Relaxed structures: GaSbP2

Films of GaSbP2 were cut with (010) or (100) faces. Each has the bulk's composition, and bare surfaces. The in-plane lattice was held at the bulk's, and all atoms relaxed.

The (010) surface of GaSbP2 (Ima2), 9.6 Å film, relaxed in PBEsol:
32
Lattice="7.6977 0 0 0 9.4692 0 0 0 22.1262" pbc="T T F"
P 1.836 1.468 6.713
P 5.862 1.468 6.713
Sb 0 9.169 6.724
Ga 3.849 0.42 7.106
P 3.849 8.018 8.415
P 3.849 4.031 8.491
Sb 1.909 6.382 8.602
Sb 5.789 6.382 8.602
Ga 1.938 2.62 8.762
Ga 5.76 2.62 8.762
P 0 3.918 9.031
P 0 8.127 9.042
P 2.019 1.329 10.898
P 5.679 1.329 10.898
Ga 0 0.05 10.951
Sb 3.849 8.955 11.042
Sb 3.849 4.22 11.084
Ga 0 4.784 11.176
P 2.019 6.064 11.229
P 5.679 6.064 11.229
P 0 3.392 13.085
P 0 8.652 13.095
Ga 1.938 7.354 13.365
Ga 5.76 7.354 13.365
Sb 1.909 1.648 13.524
Sb 5.789 1.648 13.524
P 3.849 8.765 13.636
P 3.849 3.283 13.711
Ga 3.849 5.155 15.02
Sb 0 4.434 15.402
P 1.836 6.203 15.414
P 5.862 6.203 15.414

The (100) surface of GaSbP2 (Ima2), 9.6 Å film, relaxed in PBEsol:
40
Lattice="9.4692 0 0 0 9.5991 0 0 0 20.6958" pbc="T T F"
P 3.231 2.124 6.275
P 7.966 7.475 6.275
P 8.945 1.947 6.623
Sb 4.253 4.393 6.618
Sb 8.988 5.206 6.618
P 4.211 7.652 6.623
Ga 4.407 0.312 7.108
Ga 9.142 9.287 7.108
P 6.231 4.441 8.232
P 1.496 5.158 8.232
Sb 1.599 2.318 8.267
Sb 6.334 7.281 8.267
Ga 7.549 2.431 8.429
Ga 2.814 7.168 8.429
P 6.215 0.438 8.588
P 1.48 9.161 8.588
Sb 4.326 0.392 10.348
P 3.428 2.759 10.348
P 8.933 2.822 10.348
Ga 4.989 4.537 10.348
Ga 0.254 5.062 10.348
P 4.198 6.777 10.348
P 8.163 6.84 10.348
Sb 9.061 9.207 10.348
P 6.215 0.438 12.107
P 1.48 9.161 12.107
Ga 7.549 2.431 12.266
Ga 2.814 7.168 12.266
Sb 1.599 2.318 12.429
Sb 6.334 7.281 12.429
P 6.231 4.441 12.464
P 1.496 5.158 12.464
Ga 4.407 0.312 13.588
Ga 9.142 9.287 13.588
P 8.945 1.947 14.073
Sb 4.253 4.393 14.078
Sb 8.988 5.206 14.078
P 4.211 7.652 14.073
P 3.231 2.124 14.421
P 7.966 7.475 14.421
